Relaxed structures from a DFT study of vanadium (V, which isn't a vacancy) on Y's site in Y2O3 (Ia-3)

They can include metastable forms and reference structures, such as a clean host or a free molecule. Learned potentials proposed many of the starting structures, and made any amorphous part.

A periodic cell (O48VY31, charge +3, net moment 1 μB), relaxed in HSE06:
80
Lattice="0 0 -10.6087 0 10.6087 0 10.6087 0 0" pbc="T T T"
Y 7.965 2.347 -10.599
Y 5.312 5.293 -10.597
Y 7.983 7.64 -10.6
O 6.791 3.937 -9.541
O 1.488 6.752 -9.542
O 9.25 9.252 -9.545
O 4.51 8.827 -9.424
O 3.599 0.993 -9.182
O 9.571 1.51 -9.231
O 1.038 3.868 -9.235
O 6.34 6.829 -9.212
O 6.659 1.051 -9.123
O 3.919 4.152 -9.099
O 9.232 6.383 -9.09
O 1.746 9.728 -8.885
Y 0.001 7.923 -8.254
Y 5.319 2.638 -8.216
Y 8.334 0.01 -7.954
Y 2.329 5.31 -7.951
V 2.805 0.101 -7.886
Y 7.628 5.292 -7.948
Y 10.593 2.715 -7.64
Y 5.388 7.906 -7.567
O 1.583 0.935 -6.993
O 3.587 9.498 -6.894
O 9.238 4.257 -6.805
O 3.932 6.419 -6.772
O 6.674 9.569 -6.781
O 6.351 3.8 -6.67
O 1.044 6.757 -6.669
O 9.576 9.127 -6.673
O 4.218 1.504 -6.648
O 9.216 1.386 -6.358
O 1.492 3.887 -6.373
O 6.818 6.676 -6.338
Y 5.359 0.097 -5.319
Y 2.705 2.352 -5.274
Y 7.985 3.006 -5.295
Y 5.324 5.313 -5.276
Y 10.605 5.293 -5.287
Y 2.595 7.577 -5.29
Y 7.968 8.305 -5.285
Y 10.603 10.577 -5.263
O 6.806 1.384 -4.286
O 1.544 9.237 -4.271
O 3.828 3.938 -4.245
O 9.14 6.7 -4.244
O 1.067 1.495 -3.974
O 9.569 3.822 -3.921
O 4.255 6.832 -3.938
O 6.346 9.153 -3.932
O 3.96 1.054 -3.814
O 6.697 4.266 -3.809
O 1.402 6.365 -3.827
O 9.265 9.582 -3.816
Y 5.322 2.678 -2.983
Y 0.002 7.953 -2.978
Y 2.342 0.022 -2.662
Y 7.637 0.017 -2.666
Y 3.012 5.309 -2.65
Y 8.303 5.322 -2.641
Y 0.009 2.682 -2.33
Y 5.322 7.965 -2.316
O 9.263 1.057 -1.483
O 1.399 4.272 -1.464
O 6.689 6.37 -1.46
O 3.945 9.584 -1.474
O 6.364 1.496 -1.378
O 9.569 6.822 -1.366
O 4.253 3.796 -1.348
O 1.058 9.14 -1.336
O 3.809 6.69 -1.053
O 1.535 1.401 -1.046
O 9.136 3.94 -1.044
O 6.816 9.271 -1.028
Y 5.388 0.013 -0.06
Y 2.65 8.259 -0.081
Y 10.606 0.079 -0.04
Y 2.592 3.043 -0.009
Y 10.596 5.335 -0.002

A periodic cell (O48VY31, charge +2), relaxed in HSE06:
80
Lattice="0 0 -10.6087 0 10.6087 0 10.6087 0 0" pbc="T T T"
Y 5.314 5.273 -10.606
Y 5.331 10.523 -10.593
O 6.788 3.916 -9.553
O 9.212 9.234 -9.552
O 1.485 6.738 -9.538
O 4.333 9.008 -9.356
O 9.557 1.493 -9.234
O 1.028 3.852 -9.244
O 6.361 6.78 -9.232
O 6.642 1.041 -9.113
O 3.511 1.086 -9.146
O 3.908 4.165 -9.108
O 9.237 6.36 -9.105
O 1.613 9.698 -8.9
Y 10.588 7.907 -8.27
Y 5.309 2.638 -8.215
V 2.764 0.002 -7.958
Y 8.312 -0.001 -7.959
Y 2.313 5.305 -7.959
Y 7.604 5.305 -7.959
Y 5.31 7.971 -7.704
Y 10.587 2.703 -7.648
O 1.611 0.912 -7.017
O 9.237 4.249 -6.813
O 3.908 6.444 -6.81
O 3.511 9.522 -6.774
O 6.641 9.569 -6.803
O 6.361 3.827 -6.686
O 1.028 6.758 -6.674
O 9.557 9.116 -6.683
O 4.33 1.597 -6.565
O 9.21 1.375 -6.366
O 1.485 3.872 -6.38
O 6.788 6.693 -6.365
Y 5.329 0.085 -5.324
Y 2.72 2.34 -5.283
Y 7.968 3.003 -5.308
Y 5.314 5.335 -5.313
Y 10.598 5.286 -5.297
Y 2.589 7.59 -5.306
Y 7.932 8.292 -5.309
Y 10.583 10.559 -5.262
O 6.803 1.375 -4.287
O 3.821 3.944 -4.252
O 9.128 6.689 -4.255
O 1.515 9.225 -4.264
O 1.051 1.477 -3.984
O 4.238 6.83 -3.953
O 9.562 3.808 -3.928
O 6.338 9.133 -3.935
O 3.938 1.043 -3.8
O 6.685 4.265 -3.83
O 1.391 6.356 -3.835
O 9.245 9.574 -3.816
Y 5.313 2.661 -2.989
Y 0 7.95 -2.979
Y 2.324 0 -2.655
Y 7.595 0.001 -2.654
Y 3.005 5.305 -2.654
Y 8.295 5.304 -2.654
Y 10.607 2.659 -2.329
Y 5.311 7.949 -2.321
O 9.245 1.034 -1.493
O 1.391 4.253 -1.474
O 6.685 6.346 -1.48
O 3.938 9.567 -1.507
O 6.336 1.475 -1.374
O 4.238 3.779 -1.357
O 9.562 6.802 -1.38
O 1.052 9.132 -1.324
O 9.128 3.92 -1.053
O 3.821 6.665 -1.057
O 1.515 1.384 -1.046
O 6.804 9.233 -1.024
Y 10.584 0.05 -0.046
Y 7.931 2.317 0
Y 2.589 3.019 -0.003
Y 10.598 5.324 -0.012
Y 7.968 7.607 0.001
Y 2.721 8.268 -0.027

A periodic cell (O48VY31, charge +1, net moment 1 μB), relaxed in HSE06:
80
Lattice="0 0 -10.6087 0 10.6087 0 10.6087 0 0" pbc="T T T"
Y 0.034 0.043 -10.595
Y 2.609 2.995 -10.591
Y 7.968 7.618 -10.602
Y 2.692 8.325 -10.587
Y 5.304 10.576 -10.589
O 6.786 3.923 -9.557
O 1.498 6.721 -9.55
O 9.19 9.244 -9.56
O 3.543 1.182 -9.274
O 9.556 1.497 -9.225
O 1.032 3.837 -9.238
O 6.338 6.805 -9.231
O 4.276 9.149 -9.236
O 6.651 1.048 -9.116
O 3.914 4.199 -9.11
O 9.236 6.375 -9.105
O 1.563 9.683 -8.972
Y 5.288 2.631 -8.252
Y 0.028 7.965 -8.286
V 2.925 0.002 -7.957
Y 8.307 -0.001 -7.959
Y 2.305 5.304 -7.959
Y 7.612 5.305 -7.959
Y 5.289 7.978 -7.667
Y 0.028 2.644 -7.631
O 1.562 0.927 -6.946
O 9.236 4.234 -6.813
O 3.914 6.41 -6.808
O 6.65 9.561 -6.801
O 4.272 1.456 -6.685
O 6.337 3.802 -6.687
O 1.032 6.773 -6.68
O 9.556 9.113 -6.693
O 3.542 9.426 -6.645
O 9.189 1.365 -6.358
O 1.497 3.889 -6.367
O 6.785 6.686 -6.36
Y 5.303 0.033 -5.328
Y 2.691 2.284 -5.331
Y 7.968 2.991 -5.315
Y 5.306 5.321 -5.309
Y 10.602 5.287 -5.307
Y 2.609 7.615 -5.326
Y 7.949 8.295 -5.309
Y 0.032 10.566 -5.322
O 6.785 1.366 -4.293
O 3.815 3.923 -4.268
O 9.124 6.685 -4.258
O 1.512 9.219 -4.247
O 1.052 1.481 -3.978
O 9.56 3.807 -3.93
O 4.243 6.825 -3.947
O 6.338 9.122 -3.932
O 3.93 1.03 -3.826
O 6.683 4.258 -3.825
O 1.387 6.354 -3.835
O 9.246 9.573 -3.83
Y 5.301 2.652 -3.005
Y 0.001 7.958 -2.984
Y 2.312 0 -2.655
Y 7.608 0 -2.655
Y 2.998 5.305 -2.654
Y 8.299 5.304 -2.655
Y -0.001 2.651 -2.324
Y 5.301 7.957 -2.304
O 9.246 1.036 -1.479
O 1.387 4.255 -1.475
O 6.684 6.352 -1.484
O 3.93 9.579 -1.483
O 6.338 1.487 -1.377
O 4.243 3.784 -1.362
O 9.559 6.803 -1.379
O 1.051 9.128 -1.331
O 1.513 1.391 -1.063
O 9.125 3.925 -1.05
O 3.815 6.686 -1.041
O 6.786 9.243 -1.018
Y 7.949 2.314 -0.001
Y 5.306 5.288 -0.001
Y 10.603 5.323 -0.002

A periodic cell (O48VY31, net moment 2 μB), relaxed in HSE06:
80
Lattice="0 0 -10.6087 0 10.6087 0 10.6087 0 0" pbc="T T T"
Y 0.039 0.032 -10.58
Y 5.275 0.003 -10.57
Y 2.64 2.979 -10.588
Y 7.961 7.622 -10.602
Y 2.671 8.343 -10.569
O 6.788 3.926 -9.564
O 1.497 6.709 -9.555
O 9.165 9.242 -9.564
O 3.684 1.292 -9.43
O 9.557 1.5 -9.227
O 1.039 3.824 -9.235
O 6.334 6.811 -9.232
O 4.249 9.172 -9.199
O 6.675 1.049 -9.115
O 3.918 4.237 -9.114
O 9.233 6.37 -9.107
O 1.495 9.653 -9.023
Y 5.274 2.619 -8.284
Y 0.035 7.983 -8.294
V 2.997 -0.001 -7.959
Y 8.308 0 -7.959
Y 2.305 5.304 -7.959
Y 7.607 5.305 -7.959
Y 0.035 2.626 -7.623
Y 5.275 7.99 -7.634
O 1.494 0.957 -6.894
O 9.233 4.239 -6.81
O 3.917 6.372 -6.804
O 6.675 9.56 -6.802
O 4.249 1.436 -6.718
O 6.334 3.798 -6.686
O 1.04 6.786 -6.683
O 9.558 9.109 -6.691
O 3.682 9.318 -6.49
O 9.164 1.367 -6.354
O 1.496 3.901 -6.362
O 6.788 6.683 -6.353
Y 2.671 2.266 -5.35
Y 7.96 2.987 -5.316
Y 5.3 5.31 -5.311
Y 10.607 5.293 -5.309
Y 2.64 7.63 -5.329
Y 7.95 8.3 -5.306
Y 0.039 10.578 -5.338
Y 5.275 10.606 -5.347
O 6.781 1.369 -4.284
O 3.81 3.916 -4.272
O 9.121 6.683 -4.26
O 1.5 9.22 -4.241
O 1.046 1.482 -3.963
O 9.559 3.808 -3.931
O 4.25 6.813 -3.937
O 6.338 9.116 -3.929
O 3.922 1.031 -3.832
O 6.683 4.257 -3.822
O 1.38 6.35 -3.825
O 9.237 9.568 -3.826
Y 5.298 2.646 -3.011
Y 0.001 7.96 -2.99
Y 2.307 0.001 -2.655
Y 7.602 0.001 -2.655
Y 2.994 5.304 -2.654
Y 8.298 5.304 -2.655
Y 0 2.649 -2.319
Y 5.297 7.963 -2.298
O 9.238 1.04 -1.483
O 1.38 4.259 -1.485
O 6.683 6.353 -1.488
O 3.921 9.579 -1.477
O 6.337 1.493 -1.379
O 4.25 3.795 -1.372
O 9.558 6.801 -1.379
O 1.045 9.128 -1.345
O 1.5 1.39 -1.068
O 9.121 3.926 -1.049
O 3.809 6.693 -1.037
O 6.782 9.239 -1.026
Y 7.95 2.309 -0.003
Y 5.301 5.298 0.001
Y 10.607 5.316 0

A periodic cell (O48VY31, charge -1, net moment 3 μB), relaxed in HSE06:
80
Lattice="0 0 -10.6087 0 10.6087 0 10.6087 0 0" pbc="T T T"
Y 0.04 0.013 -10.575
Y 5.269 0.014 -10.571
Y 2.653 2.996 -10.602
Y 5.3 5.305 -10.607
Y 7.953 7.617 -10.602
Y 2.661 8.345 -10.564
O 3.822 1.421 -9.632
O 6.791 3.925 -9.572
O 1.493 6.689 -9.562
O 9.133 9.235 -9.565
O 9.563 1.494 -9.227
O 1.034 3.823 -9.233
O 6.341 6.8 -9.229
O 4.271 9.143 -9.21
O 6.694 1.046 -9.117
O 3.915 4.272 -9.12
O 9.228 6.356 -9.119
O 1.41 9.573 -9.107
Y 5.264 2.614 -8.315
Y 0.031 7.983 -8.304
Y 2.297 5.303 -7.959
Y 7.599 5.306 -7.958
Y 8.308 10.607 -7.958
V 3.024 10.579 -7.937
Y 0.034 2.623 -7.611
Y 5.269 7.993 -7.608
O 1.407 1.033 -6.803
O 9.227 4.25 -6.8
O 3.914 6.346 -6.799
O 6.689 9.563 -6.797
O 4.277 1.466 -6.703
O 6.342 3.81 -6.69
O 1.034 6.785 -6.684
O 9.562 9.114 -6.688
O 9.131 1.373 -6.353
O 1.493 3.919 -6.353
O 6.788 6.684 -6.346
O 3.792 9.213 -6.321
Y 2.661 2.262 -5.355
Y 7.952 2.993 -5.316
Y 5.296 5.302 -5.315
Y 10.605 5.298 -5.309
Y 2.648 7.619 -5.317
Y 7.951 8.308 -5.306
Y 0.039 10.597 -5.339
Y 5.268 10.598 -5.344
O 6.788 1.38 -4.27
O 3.811 3.917 -4.272
O 9.115 6.682 -4.259
O 1.485 9.22 -4.242
O 1.043 1.482 -3.935
O 9.556 3.811 -3.929
O 4.257 6.793 -3.925
O 6.346 9.113 -3.924
O 3.917 1.038 -3.823
O 6.682 4.261 -3.821
O 1.369 6.344 -3.814
O 9.228 9.561 -3.82
Y 5.299 2.646 -3.013
Y 10.608 7.963 -2.996
Y 2.299 0 -2.653
Y 7.601 0.002 -2.655
Y 2.999 5.307 -2.656
Y 8.3 5.303 -2.654
Y 10.605 2.645 -2.312
Y 5.295 7.965 -2.296
O 9.23 1.043 -1.486
O 1.369 4.267 -1.502
O 6.684 6.351 -1.491
O 3.918 9.572 -1.482
O 6.349 1.496 -1.387
O 4.257 3.822 -1.391
O 9.556 6.797 -1.381
O 1.041 9.128 -1.369
O 1.484 1.392 -1.064
O 9.117 3.926 -1.047
O 3.813 6.692 -1.037
O 6.793 9.227 -1.046
Y 7.952 2.299 -0.004
Y 0 5.311 -0.001

A periodic cell (O48VY31, charge -2, net moment 2 μB), relaxed in HSE06:
80
Lattice="0 0 -10.6087 0 10.6087 0 10.6087 0 0" pbc="T T T"
Y 0.014 0.019 -10.603
Y 5.298 5.325 -10.606
Y 10.602 5.323 -10.596
Y 7.975 7.622 -10.586
Y 2.657 8.342 -10.574
Y 5.265 0.015 -10.55
O 3.965 1.548 -9.796
O 6.793 3.938 -9.582
O 1.494 6.706 -9.56
O 9.141 9.242 -9.561
O 9.56 1.502 -9.238
O 1.036 3.821 -9.241
O 6.347 6.819 -9.227
O 4.193 9.133 -9.162
O 1.391 9.646 -9.162
O 6.705 1.043 -9.11
O 3.914 4.307 -9.128
O 9.229 6.344 -9.116
Y 5.252 2.614 -8.325
Y 0.101 8.035 -8.225
Y 2.281 5.293 -7.961
Y 7.606 5.308 -7.957
Y 8.305 10.603 -7.955
V 2.701 10.177 -7.72
Y 0.035 2.608 -7.614
Y 5.271 7.997 -7.598
O 1.435 1.019 -6.846
O 9.228 4.228 -6.805
O 3.89 6.362 -6.809
O 6.688 9.573 -6.798
O 6.361 3.838 -6.695
O 0.961 6.648 -6.697
O 9.479 9.085 -6.688
O 4.345 1.565 -6.621
O 9.155 1.354 -6.363
O 1.495 3.88 -6.352
O 6.776 6.69 -6.347
O 3.883 9.235 -6.271
Y 2.684 2.265 -5.352
Y 2.551 7.678 -5.419
Y 0.118 10.497 -5.404
Y 5.306 0.034 -5.343
Y 7.955 2.98 -5.331
Y 5.278 5.317 -5.319
Y 10.603 5.259 -5.299
Y 7.94 8.301 -5.293
O 6.817 1.39 -4.25
O 3.806 3.928 -4.272
O 9.104 6.661 -4.253
O 1.509 9.208 -4.155
O 1.058 1.464 -3.952
O 9.534 3.786 -3.924
O 4.267 6.81 -3.933
O 6.357 9.134 -3.913
O 3.937 1.045 -3.791
O 6.678 4.267 -3.827
O 1.358 6.35 -3.839
O 9.243 9.535 -3.82
Y 5.306 2.656 -3.002
Y 0 7.955 -2.986
Y 3.002 5.341 -2.689
Y 8.293 5.298 -2.651
Y 7.619 10.606 -2.654
Y 2.309 0.01 -2.641
Y 0.006 2.642 -2.33
Y 5.297 7.974 -2.308
O 9.233 1.055 -1.499
O 1.365 4.29 -1.528
O 6.687 6.357 -1.492
O 3.924 9.569 -1.467
O 6.368 1.495 -1.392
O 4.272 3.871 -1.417
O 9.556 6.792 -1.376
O 1.031 9.124 -1.359
O 1.478 1.409 -1.067
O 9.12 3.926 -1.048
O 3.81 6.709 -1.046
O 6.808 9.228 -1.04
Y 7.947 2.306 -0.002
Y 2.67 3.029 -0.028

A periodic cell (O48VY31, charge -4, net moment 4 μB), relaxed in HSE06:
80
Lattice="0 0 -10.6087 0 10.6087 0 10.6087 0 0" pbc="T T T"
Y 7.925 2.319 -10.594
Y 0.007 5.333 -10.571
Y 7.983 7.625 -10.579
Y 2.642 8.358 -10.559
Y 5.261 0.036 -10.52
O 3.982 1.595 -9.813
O 6.78 3.96 -9.586
O 1.499 6.701 -9.58
O 9.123 9.249 -9.57
O 3.893 4.384 -9.253
O 1.345 9.669 -9.255
O 9.542 1.509 -9.249
O 1.039 3.806 -9.228
O 6.352 6.834 -9.235
O 4.202 9.135 -9.156
O 6.702 1.049 -9.1
O 9.216 6.322 -9.132
Y 5.174 2.697 -8.275
Y 0.167 8.051 -8.199
Y 7.61 5.316 -7.957
Y 8.297 10.601 -7.957
Y 2.332 5.2 -7.881
Y 0.025 2.602 -7.603
Y 5.264 8.008 -7.577
V 2.63 10.018 -7.65
O 1.432 1.056 -6.859
O 9.21 4.234 -6.803
O 3.882 6.412 -6.823
O 6.711 9.563 -6.793
O 6.425 3.831 -6.708
O 0.947 6.592 -6.707
O 9.465 9.071 -6.692
O 4.482 1.519 -6.594
O 9.147 1.346 -6.374
O 6.767 6.678 -6.356
O 1.373 3.858 -6.283
O 3.981 9.181 -6.149
Y 2.76 2.302 -5.462
Y 2.523 7.701 -5.46
Y 5.199 5.246 -5.392
Y 0.174 10.478 -5.442
Y 5.333 0.017 -5.32
Y 7.954 2.973 -5.333
Y 10.582 5.256 -5.298
Y 7.941 8.288 -5.296
O 6.849 1.385 -4.217
O 3.789 3.912 -4.211
O 9.085 6.659 -4.239
O 1.513 9.204 -4.129
O 1.069 1.469 -3.956
O 9.513 3.787 -3.914
O 4.286 6.774 -3.923
O 6.394 9.118 -3.89
O 3.956 1.047 -3.791
O 6.668 4.249 -3.835
O 1.342 6.35 -3.836
O 9.249 9.525 -3.816
Y 5.303 2.656 -2.996
Y 0.002 7.958 -2.984
Y 2.312 0.032 -2.663
Y 8.277 5.295 -2.654
Y 3.005 5.354 -2.7
Y 7.631 10.602 -2.644
Y 0.012 2.643 -2.348
Y 5.289 7.978 -2.32
O 9.223 1.079 -1.515
O 1.359 4.296 -1.529
O 6.692 6.378 -1.509
O 3.925 9.587 -1.463
O 6.367 1.497 -1.379
O 4.284 3.883 -1.43
O 9.558 6.791 -1.373
O 1.02 9.131 -1.378
O 1.473 1.419 -1.079
O 3.812 6.732 -1.061
O 9.108 3.933 -1.045
O 6.808 9.236 -1.026
Y 0 0.022 -0.01
Y 2.67 3.051 -0.042
Y 5.298 5.348 -0.019

A periodic cell (O48VY31, charge -3, net moment 3 μB), relaxed in HSE06:
80
Lattice="0 0 -10.6087 0 10.6087 0 10.6087 0 0" pbc="T T T"
Y 10.605 0.032 -10.602
Y 0.011 5.328 -10.59
Y 7.974 7.625 -10.589
Y 2.656 8.328 -10.579
Y 5.259 0.003 -10.546
O 3.96 1.542 -9.79
O 9.138 9.248 -9.559
O 6.809 3.929 -9.509
O 1.508 6.711 -9.543
O 9.562 1.513 -9.246
O 1.052 3.827 -9.227
O 6.359 6.81 -9.24
O 4.172 9.12 -9.156
O 1.382 9.647 -9.163
O 6.698 1.045 -9.123
O 3.927 4.299 -9.138
O 9.241 6.355 -9.106
Y 5.257 2.615 -8.322
Y 0.099 8.036 -8.22
Y 8.302 0.017 -7.972
Y 2.295 5.291 -7.961
Y 7.61 5.314 -7.956
V 2.684 10.163 -7.714
Y 0.036 2.609 -7.619
Y 5.274 7.998 -7.61
O 1.444 1.017 -6.843
O 9.235 4.231 -6.8
O 3.884 6.381 -6.823
O 6.684 9.585 -6.805
O 6.355 3.842 -6.706
O 0.959 6.647 -6.691
O 9.475 9.09 -6.69
O 4.355 1.582 -6.605
O 9.161 1.356 -6.37
O 6.769 6.706 -6.363
O 1.501 3.881 -6.342
O 3.881 9.247 -6.272
Y 2.548 7.685 -5.421
Y 0.119 10.497 -5.404
Y 5.305 0.051 -5.327
Y 2.702 2.273 -5.326
Y 7.951 2.994 -5.338
Y 5.274 5.322 -5.338
Y 10.588 5.263 -5.283
Y 7.94 8.295 -5.292
O 3.819 3.942 -4.272
O 9.091 6.652 -4.254
O 6.832 1.404 -4.246
O 1.503 9.205 -4.151
O 1.065 1.459 -3.951
O 9.532 3.773 -3.909
O 6.687 4.32 -3.938
O 4.256 6.823 -3.947
O 6.354 9.138 -3.92
O 3.945 1.046 -3.777
O 1.351 6.354 -3.84
O 9.242 9.527 -3.825
Y 10.585 7.937 -2.983
Y 5.393 2.724 -2.943
Y 2.997 5.341 -2.691
Y 7.607 10.596 -2.651
Y 2.315 0.011 -2.64
Y 8.236 5.21 -2.581
Y 0.013 2.646 -2.316
Y 5.293 7.974 -2.311
O 9.218 1.058 -1.512
O 1.374 4.3 -1.528
O 6.693 6.425 -1.509
O 3.91 9.554 -1.461
O 6.309 1.377 -1.397
O 4.199 3.854 -1.427
O 9.554 6.777 -1.365
O 1.018 9.115 -1.356
O 1.474 1.402 -1.063
O 3.82 6.696 -1.06
O 9.232 3.913 -0.991
O 6.806 9.218 -1.032
Y 7.877 2.361 -0.088
Y 5.374 5.245 -0.075
Y 2.669 3.026 -0.022

A periodic cell (O48VY31, charge -2, net moment 4 μB), relaxed in HSE06:
80
Lattice="0 0 -10.6087 0 10.6087 0 10.6087 0 0" pbc="T T T"
Y 5.291 5.333 -10.603
Y 7.956 7.621 -10.6
Y 2.632 8.343 -10.581
Y 5.259 0.014 -10.534
O 3.968 1.542 -9.766
O 6.796 3.951 -9.581
O 1.482 6.687 -9.577
O 9.1 9.24 -9.577
O 9.559 1.503 -9.246
O 1.038 3.818 -9.244
O 6.345 6.822 -9.224
O 1.298 9.6 -9.235
O 6.709 1.05 -9.104
O 3.911 4.313 -9.129
O 9.232 6.353 -9.128
O 4.167 9.121 -9.144
Y 5.263 2.632 -8.319
Y 0.049 8.001 -8.278
Y 2.286 5.301 -7.964
Y 7.614 5.317 -7.953
Y 8.31 10.604 -7.965
V 2.667 10.028 -7.725
Y 0.054 2.599 -7.623
Y 5.278 8 -7.58
O 1.417 0.997 -6.812
O 9.247 4.234 -6.812
O 3.904 6.343 -6.801
O 6.709 9.579 -6.802
O 6.394 3.862 -6.701
O 0.984 6.698 -6.696
O 9.53 9.101 -6.689
O 4.434 1.673 -6.557
O 9.148 1.365 -6.363
O 1.502 3.887 -6.358
O 6.784 6.698 -6.34
O 3.948 9.192 -6.171
Y 2.699 2.259 -5.366
Y 2.609 7.64 -5.364
Y 0.08 10.549 -5.365
Y 5.315 0.049 -5.345
Y 7.959 2.989 -5.327
Y 0.004 5.275 -5.315
Y 5.287 5.298 -5.323
Y 7.951 8.312 -5.301
O 3.803 3.928 -4.26
O 9.108 6.668 -4.265
O 6.828 1.399 -4.235
O 1.495 9.209 -4.21
O 1.051 1.471 -3.943
O 9.547 3.806 -3.933
O 4.263 6.796 -3.929
O 6.373 9.132 -3.911
O 3.934 1.043 -3.785
O 6.68 4.267 -3.825
O 1.366 6.342 -3.83
O 9.237 9.548 -3.813
Y 5.302 2.654 -2.998
Y 0 7.953 -3.006
Y 2.307 0.003 -2.655
Y 3.001 5.327 -2.675
Y 8.291 5.305 -2.659
Y 7.607 0.005 -2.648
Y 0 2.647 -2.333
Y 5.291 7.982 -2.311
O 9.217 1.071 -1.509
O 1.364 4.28 -1.522
O 6.679 6.36 -1.5
O 3.916 9.571 -1.459
O 6.351 1.492 -1.379
O 4.27 3.865 -1.406
O 9.553 6.796 -1.386
O 1.028 9.124 -1.401
O 1.476 1.402 -1.075
O 9.111 3.931 -1.056
O 3.806 6.71 -1.047
O 6.791 9.227 -1.038
Y 10.603 0.015 -0.02
Y 7.938 2.313 -0.004
Y 2.671 3.01 -0.017
Y 10.602 5.31 -0.002

A periodic cell (O48VY31, charge +3, net moment 1 μB), relaxed in DD-RSH-CAM:
80
Lattice="0 0 -10.6087 0 10.6087 0 10.6087 0 0" pbc="T T T"
Y 7.963 2.346 -10.597
Y 5.32 5.288 -10.595
Y 10.593 5.335 -10.608
Y 7.982 7.626 -10.6
O 6.784 3.927 -9.539
O 1.477 6.761 -9.538
O 9.255 9.248 -9.54
O 4.517 8.818 -9.44
O 3.623 0.985 -9.158
O 9.567 1.504 -9.23
O 1.039 3.875 -9.232
O 6.353 6.808 -9.204
O 6.663 1.052 -9.131
O 3.913 4.147 -9.106
O 9.231 6.382 -9.096
O 1.769 9.736 -8.887
Y 10.598 7.916 -8.252
Y 5.322 2.639 -8.212
Y 8.338 0.009 -7.953
Y 2.32 5.309 -7.951
Y 7.619 5.294 -7.954
V 2.808 0.104 -7.888
Y 10.586 2.72 -7.64
Y 5.399 7.895 -7.568
O 1.598 0.942 -6.99
O 3.61 9.522 -6.924
O 9.232 4.256 -6.8
O 3.927 6.429 -6.765
O 6.676 9.562 -6.773
O 6.356 3.81 -6.671
O 1.043 6.749 -6.672
O 9.572 9.132 -6.674
O 4.225 1.517 -6.637
O 9.225 1.386 -6.362
O 1.485 3.883 -6.378
O 6.811 6.68 -6.338
Y 5.365 0.11 -5.318
Y 2.708 2.354 -5.271
Y 7.987 3.012 -5.296
Y 5.327 5.316 -5.274
Y 10.601 5.289 -5.289
Y 2.581 7.559 -5.28
Y 7.966 8.307 -5.282
Y 10.599 10.574 -5.261
O 6.805 1.392 -4.283
O 1.537 9.229 -4.268
O 3.837 3.939 -4.243
O 9.148 6.702 -4.24
O 1.07 1.482 -3.971
O 9.567 3.828 -3.917
O 4.246 6.825 -3.932
O 6.346 9.162 -3.928
O 3.956 1.057 -3.817
O 6.7 4.264 -3.815
O 1.401 6.362 -3.831
O 9.259 9.58 -3.82
Y 5.32 2.682 -2.986
Y 10.607 7.953 -2.98
Y 2.339 0.023 -2.66
Y 7.629 0.014 -2.667
Y 3.018 5.31 -2.648
Y 8.304 5.322 -2.643
Y 0.007 2.681 -2.328
Y 5.325 7.96 -2.316
O 9.256 1.06 -1.48
O 1.399 4.274 -1.46
O 6.692 6.37 -1.453
O 3.942 9.578 -1.469
O 6.365 1.492 -1.384
O 4.247 3.805 -1.353
O 9.565 6.815 -1.37
O 1.058 9.15 -1.338
O 3.819 6.694 -1.05
O 1.524 1.407 -1.046
O 9.142 3.937 -1.048
O 6.809 9.261 -1.026
Y 5.397 0.015 -0.069
Y 2.642 8.256 -0.089
Y 10.593 0.082 -0.047
Y 2.58 3.059 -0.019

A periodic cell (O48VY31, charge +2), relaxed in DD-RSH-CAM:
80
Lattice="0 0 -10.6087 0 10.6087 0 10.6087 0 0" pbc="T T T"
Y 7.924 2.312 -10.606
Y 5.314 5.277 -10.603
Y 7.961 7.603 -10.606
Y 5.346 10.493 -10.589
O 6.782 3.911 -9.553
O 9.22 9.234 -9.551
O 1.48 6.738 -9.536
O 4.397 8.914 -9.427
O 9.55 1.49 -9.232
O 1.024 3.864 -9.242
O 6.379 6.756 -9.221
O 3.519 1.034 -9.084
O 6.642 1.043 -9.117
O 3.902 4.156 -9.114
O 9.238 6.362 -9.113
O 1.621 9.691 -8.895
Y 10.581 7.9 -8.271
Y 5.312 2.644 -8.206
V 2.715 0.001 -7.958
Y 2.309 5.304 -7.958
Y 7.604 5.306 -7.959
Y 8.318 10.606 -7.96
Y 5.317 7.967 -7.713
Y 10.582 2.709 -7.645
O 1.62 0.919 -7.023
O 9.236 4.245 -6.806
O 3.902 6.456 -6.806
O 3.518 9.572 -6.836
O 6.641 9.569 -6.797
O 6.381 3.85 -6.698
O 1.026 6.746 -6.676
O 9.553 9.121 -6.685
O 4.394 1.688 -6.494
O 9.217 1.376 -6.369
O 1.479 3.871 -6.379
O 6.78 6.696 -6.362
Y 5.34 0.113 -5.324
Y 2.729 2.351 -5.273
Y 7.963 3.007 -5.308
Y 5.311 5.328 -5.318
Y 10.59 5.284 -5.299
Y 2.576 7.569 -5.293
Y 7.926 8.296 -5.315
Y 10.574 10.557 -5.249
O 6.806 1.381 -4.276
O 1.507 9.214 -4.268
O 3.82 3.946 -4.236
O 9.126 6.691 -4.25
O 1.05 1.471 -3.976
O 4.237 6.82 -3.952
O 9.554 3.816 -3.925
O 6.345 9.142 -3.932
O 3.933 1.046 -3.795
O 6.685 4.263 -3.837
O 1.389 6.352 -3.842
O 9.241 9.568 -3.819
Y 5.312 2.658 -2.987
Y 10.602 7.947 -2.983
Y 7.593 0.002 -2.655
Y 3.009 5.306 -2.653
Y 8.291 5.303 -2.653
Y 2.318 10.607 -2.656
Y 10.598 2.661 -2.326
Y 5.307 7.954 -2.323
O 9.241 1.039 -1.489
O 1.39 4.255 -1.469
O 6.685 6.35 -1.474
O 3.934 9.567 -1.51
O 6.341 1.466 -1.377
O 4.235 3.787 -1.359
O 9.552 6.796 -1.384
O 1.048 9.141 -1.332
O 9.128 3.919 -1.056
O 3.822 6.662 -1.071
O 1.51 1.396 -1.044
O 6.808 9.227 -1.037
Y 10.576 0.055 -0.058
Y 2.575 3.041 -0.013
Y 10.593 5.328 -0.013
Y 2.728 8.258 -0.039
